Relaxed structures: MoO3

In MoO3, one Mo atom in 8 was replaced by Si or Lu. All runs used one cell of 32 atoms, in which the atoms and the lattice relaxed.

Si substituting for Mo in MoO3 (P21/m), 1 in 8, spin-polarized, relaxed in r2SCAN+rVV10:
32
Lattice="0 -7.3193 0 2.2085 -3.6597 6.9191 -7.6488 3.6597 -0.0034" pbc="T T T"
O 0.008 -6.37 0.925
O -3.831 -2.779 0.917
O 0.008 -2.779 0.925
O -3.831 0.95 0.917
Si 0.113 -4.575 1.09
O -1.702 -4.575 1.225
O -5.804 -0.915 1.18
O -5.635 -4.575 1.263
O -1.939 -0.915 1.269
Mo -3.478 -4.575 1.46
Mo -3.674 -0.915 1.484
Mo 0.274 -0.915 1.46
O 0.412 -4.575 2.794
O 0.096 -8.234 3.118
O -3.615 -4.575 3.118
O -3.824 -0.915 3.149
O -1.694 -6.332 3.796
O -1.694 -2.817 3.796
O -5.581 -2.875 3.868
O -5.581 1.045 3.868
Mo -5.71 -6.415 5.526
Mo -1.877 -6.4 5.455
Mo -5.71 -2.734 5.526
Mo -1.877 -2.749 5.455
O -3.612 -6.412 5.677
O -3.612 -2.737 5.677
O 0.208 -6.39 5.757
O 0.208 -2.759 5.757
O -1.584 -8.234 5.955
O -1.644 -4.575 6.04
O -5.431 -0.915 5.998
O -5.427 -4.575 6.209

Si substituting for Mo in MoO3 (P21/m), 1 in 8, spin-polarized, relaxed in rVV10:
32
Lattice="0 -7.3941 0 2.2387 -3.697 7.071 -7.7288 3.697 -0.0113" pbc="T T T"
O 0.018 -6.444 0.925
O 0.018 -2.799 0.925
O -3.889 -2.797 0.956
O -3.889 0.948 0.956
O -1.739 -4.621 1.246
Si 0.105 -4.621 1.156
O -5.877 -0.924 1.246
O -5.687 -4.621 1.28
O -1.946 -0.924 1.289
Mo -3.537 -4.621 1.498
Mo -3.704 -0.924 1.527
Mo 0.273 -0.924 1.488
O 0.367 -4.621 2.848
O 0.096 -8.318 3.166
O -3.647 -4.621 3.179
O -3.834 -0.924 3.215
O -1.717 -6.405 3.871
O -1.717 -2.838 3.871
O -5.618 -2.929 3.958
O -5.618 1.081 3.958
Mo -5.756 -6.473 5.636
Mo -1.881 -6.463 5.554
Mo -5.756 -2.769 5.636
Mo -1.881 -2.779 5.554
O -3.635 -6.47 5.794
O -3.635 -2.773 5.794
O 0.217 -6.461 5.874
O 0.217 -2.781 5.874
O -1.6 -8.318 6.078
O -5.477 -0.924 6.091
O -1.638 -4.621 6.15
O -5.481 -4.621 6.36

Lu substituting for Mo in MoO3 (P21/m), 1 in 8, spin-polarized, relaxed in r2SCAN+rVV10:
32
Lattice="0 -7.3651 0 2.429 -3.6825 6.7895 -7.8707 3.6825 -0.1832" pbc="T T T"
O 0.017 -6.5 0.823
O -4.043 -2.75 0.757
O 0.017 -2.706 0.823
O -4.043 0.909 0.757
O -5.817 -4.603 1.008
O -2.109 -4.603 1.032
O -5.772 -0.921 1.13
O -1.936 -0.921 1.053
Mo -3.666 -0.921 1.348
Mo -3.827 -4.603 1.354
Mo 0.282 -0.921 1.358
Lu -0.081 -4.603 1.824
O 0.062 -8.286 3.026
O -3.855 -4.603 3.021
O -3.664 -0.921 3.023
O -5.688 -2.72 3.521
O -5.688 0.878 3.521
O -1.391 -6.068 3.566
O -1.391 -3.138 3.566
O 0.769 -4.603 3.873
Mo -5.789 -6.432 5.226
O -3.502 -6.397 5.244
Mo -1.782 -6.405 5.202
Mo -5.789 -2.774 5.226
O -3.502 -2.809 5.244
Mo -1.782 -2.801 5.202
O -1.553 -8.286 5.553
O -5.437 -4.603 5.6
O 0.37 -6.493 5.66
O 0.37 -2.713 5.66
O -5.37 -0.921 5.683
O -1.481 -4.603 5.82

Lu substituting for Mo in MoO3 (P21/m), 1 in 8, spin-polarized, relaxed in rVV10:
32
Lattice="0 -7.4698 0 2.2888 -3.7349 7.0108 -7.9149 3.7349 -0.0108" pbc="T T T"
O 0.046 -6.601 0.793
O 0.046 -2.737 0.793
O -4.019 -2.794 0.933
O -4.019 0.927 0.933
O -1.917 -0.934 1.133
O -5.84 -4.669 1.16
O -5.69 -0.934 1.222
O -2.073 -4.669 1.305
Mo 0.276 -0.934 1.367
Mo -3.834 -4.669 1.541
Mo -3.666 -0.934 1.511
Lu 0.103 -4.669 1.725
O 0.092 -8.404 3.059
O -3.975 -4.669 3.228
O -3.647 -0.934 3.206
O -1.6 -6.331 3.831
O -1.6 -3.007 3.831
O -5.929 -2.658 3.81
O -5.929 0.791 3.81
O 0.417 -4.669 3.912
Mo -5.956 -6.532 5.54
Mo -1.944 -6.512 5.502
Mo -5.956 -2.805 5.54
Mo -1.944 -2.825 5.502
O -3.698 -6.516 5.564
O -3.698 -2.821 5.564
O -1.704 -8.404 5.943
O 0.24 -6.597 5.89
O -5.602 -4.669 5.88
O 0.24 -2.741 5.89
O -5.591 -0.934 6.005
O -1.648 -4.669 6.078
